Relaxed structures: Ti

Shear strain was applied to pure Ti between [11-20] and [1-100]. The strain is the decrease of the right angle between them, in hundredths of a radian. Only the atoms relaxed in the strained cells.

Ti (P63/mmc), +1.5% shear strain between [11-20] and [1-100], relaxed in r2SCAN (our DFT code):
{"group": "P2_1/m", "cell": {"a": 2.917, "b": 4.634, "c": 2.936, "beta": 119.35}, "sites": [["Ti", "2e", 0.3335, 0.25, 0.6711]]}

Ti (P63/mmc), +1.5% shear strain between [11-20] and [1-100], relaxed in PBEsol (our DFT code):
{"group": "P2_1/m", "cell": {"a": 2.882, "b": 4.59, "c": 2.901, "beta": 119.35}, "sites": [["Ti", "2e", 0.3334, 0.25, 0.6712]]}

Ti (P63/mmc), +1.5% shear strain between [11-20] and [1-100], relaxed in TM (VASP):
{"group": "P2_1/m", "cell": {"a": 2.903, "b": 4.626, "c": 2.922, "beta": 119.35}, "sites": [["Ti", "2e", 0.3328, 0.25, 0.671]]}

Ti (P63/mmc), +1.5% shear strain between [11-20] and [1-100], relaxed in HSE06 (our DFT code):
{"group": "P2_1/m", "cell": {"a": 2.906, "b": 4.638, "c": 2.925, "beta": 119.35}, "sites": [["Ti", "2e", 0.3335, 0.25, 0.6714]]}

Ti (P63/mmc), +1.5% shear strain between [11-20] and [1-100], relaxed in LDA (SIESTA):
{"group": "P2_1/m", "cell": {"a": 2.852, "b": 4.541, "c": 2.87, "beta": 119.35}, "sites": [["Ti", "2e", 0.3333, 0.25, 0.6731]]}

Ti (P63/mmc), +3% shear strain between [11-20] and [1-100], relaxed in r2SCAN (our DFT code):
{"group": "P2_1/m", "cell": {"a": 2.898, "b": 4.634, "c": 2.937, "beta": 118.71}, "sites": [["Ti", "2e", 0.3337, 0.25, 0.6755]]}

Ti (P63/mmc), +3% shear strain between [11-20] and [1-100], relaxed in PBEsol (our DFT code):
{"group": "P2_1/m", "cell": {"a": 2.864, "b": 4.59, "c": 2.901, "beta": 118.71}, "sites": [["Ti", "2e", 0.3336, 0.25, 0.6759]]}

Ti (P63/mmc), +3% shear strain between [11-20] and [1-100], relaxed in TM (VASP):
{"group": "P2_1/m", "cell": {"a": 2.884, "b": 4.626, "c": 2.923, "beta": 118.71}, "sites": [["Ti", "2e", 0.3334, 0.25, 0.6744]]}

Ti (P63/mmc), +3% shear strain between [11-20] and [1-100], relaxed in SCAN (VASP):
{"group": "P2_1/m", "cell": {"a": 2.891, "b": 4.627, "c": 2.929, "beta": 118.71}, "sites": [["Ti", "2e", 0.3322, 0.25, 0.6733]]}

Ti (P63/mmc), +3% shear strain between [11-20] and [1-100], relaxed in HSE06 (our DFT code):
{"group": "P2_1/m", "cell": {"a": 2.887, "b": 4.638, "c": 2.926, "beta": 118.71}, "sites": [["Ti", "2e", 0.3337, 0.25, 0.675]]}

Ti (P63/mmc), +3% shear strain between [11-20] and [1-100], relaxed in LDA (SIESTA):
{"group": "P2_1/m", "cell": {"a": 2.833, "b": 4.541, "c": 2.871, "beta": 118.71}, "sites": [["Ti", "2e", 0.3337, 0.25, 0.6797]]}

Ti (P63/mmc), +4.5% shear strain between [11-20] and [1-100], relaxed in r2SCAN (our DFT code):
{"group": "P2_1/m", "cell": {"a": 2.879, "b": 4.634, "c": 2.937, "beta": 118.05}, "sites": [["Ti", "2e", 0.3337, 0.25, 0.6799]]}

Ti (P63/mmc), +4.5% shear strain between [11-20] and [1-100], relaxed in PBEsol (our DFT code):
{"group": "P2_1/m", "cell": {"a": 2.845, "b": 4.59, "c": 2.902, "beta": 118.05}, "sites": [["Ti", "2e", 0.3335, 0.25, 0.6806]]}

Ti (P63/mmc), +4.5% shear strain between [11-20] and [1-100], relaxed in optB88-vdW (VASP):
{"group": "P2_1/m", "cell": {"a": 2.863, "b": 4.619, "c": 2.92, "beta": 118.05}, "sites": [["Ti", "2e", 0.3331, 0.25, 0.679]]}

Ti (P63/mmc), +4.5% shear strain between [11-20] and [1-100], relaxed in TM (VASP):
{"group": "P2_1/m", "cell": {"a": 2.866, "b": 4.626, "c": 2.923, "beta": 118.05}, "sites": [["Ti", "2e", 0.3332, 0.25, 0.6808]]}

Ti (P63/mmc), +4.5% shear strain between [11-20] and [1-100], relaxed in SCAN (VASP):
{"group": "P2_1/m", "cell": {"a": 2.872, "b": 4.627, "c": 2.93, "beta": 118.05}, "sites": [["Ti", "2e", 0.3317, 0.25, 0.6784]]}

Ti (P63/mmc), +4.5% shear strain between [11-20] and [1-100], relaxed in HSE06 (our DFT code):
{"group": "P2_1/m", "cell": {"a": 2.868, "b": 4.638, "c": 2.926, "beta": 118.05}, "sites": [["Ti", "2e", 0.334, 0.25, 0.6786]]}

Ti (P63/mmc), +4.5% shear strain between [11-20] and [1-100], relaxed in LDA (SIESTA):
{"group": "P2_1/m", "cell": {"a": 2.814, "b": 4.541, "c": 2.871, "beta": 118.05}, "sites": [["Ti", "2e", 0.3345, 0.25, 0.6861]]}
